Relaxed structures: CO2

The crystal structure of CO2 was changed from P41212 to fluorite, P6222 or P6422. The composition was held, and the atoms and the lattice relaxed within each structure's symmetry.

CO2 (Fm-3m), unstable to distortion according to a learned potential, relaxed in LDA (GPAW):
{"group": "Fm-3m", "cell": {"a": 4.376}, "sites": [["C", "4a", 0, 0, 0], ["O", "8c", 0.25, 0.25, 0.25]]}

CO2 (P6222), unstable to distortion according to a learned potential, relaxed in LDA (GPAW):
{"group": "P6_222", "cell": {"a": 4.213, "c": 4.611}, "sites": [["C", "3c", 0, 0.5, "2/3"], ["O", "6j", 0.1897, 0.3794, 0.5]]}

CO2 (P6422), unstable to distortion according to a learned potential, relaxed in LDA (GPAW):
{"group": "P6_422", "cell": {"a": 4.213, "c": 4.611}, "sites": [["C", "3c", 0, 0.5, "1/3"], ["O", "6j", 0.1897, 0.3794, 0.5]]}
